Relaxed structures: Ag5InAsO6

Biaxial strain was applied to Ag5InAsO6 in the (0001) plane. Positive strain is tensile. Indices refer to the conventional cell of the ordered crystal (P312). The atoms and the rest of the lattice relaxed, so that the only stress is the imposed one.

Ag5InAsO6 (P312), +0.5% biaxial strain in the (0001) plane, relaxed in PBEsol (VASP):
{"group": "P312", "cell": {"a": 5.593, "c": 6.359}, "sites": [["Ag", "2h", "1/3", "2/3", 0.2126], ["Ag", "3j", 0.3313, 0.1656, 0], ["As", "1b", 0, 0, 0.5], ["In", "1f", "2/3", "1/3", 0.5], ["O", "6l", 0.2964, 0.0361, 0.3293]]}

Ag5InAsO6 (P312), +1% biaxial strain in the (0001) plane, relaxed in PBEsol (VASP):
{"group": "P312", "cell": {"a": 5.621, "c": 6.335}, "sites": [["Ag", "2h", "1/3", "2/3", 0.214], ["Ag", "3j", 0.3311, 0.1656, 0], ["As", "1b", 0, 0, 0.5], ["In", "1f", "2/3", "1/3", 0.5], ["O", "6l", 0.2963, 0.0361, 0.3291]]}

Ag5InAsO6 (P312), +1.5% biaxial strain in the (0001) plane, relaxed in PBEsol (VASP):
{"group": "P312", "cell": {"a": 5.649, "c": 6.311}, "sites": [["Ag", "2h", "1/3", "2/3", 0.2154], ["Ag", "3j", 0.331, 0.1655, 0], ["As", "1b", 0, 0, 0.5], ["In", "1f", "2/3", "1/3", 0.5], ["O", "6l", 0.2963, 0.0359, 0.3289]]}

Ag5InAsO6 (P312), +1.5% biaxial strain in the (0001) plane, other dimensions held, relaxed in PBEsol (VASP):
{"group": "P312", "cell": {"a": 5.649, "c": 6.383}, "sites": [["Ag", "2h", "1/3", "2/3", 0.2138], ["Ag", "3j", 0.3307, 0.1653, 0], ["As", "1b", 0, 0, 0.5], ["In", "1f", "2/3", "1/3", 0.5], ["O", "6l", 0.2964, 0.0373, 0.3291]]}
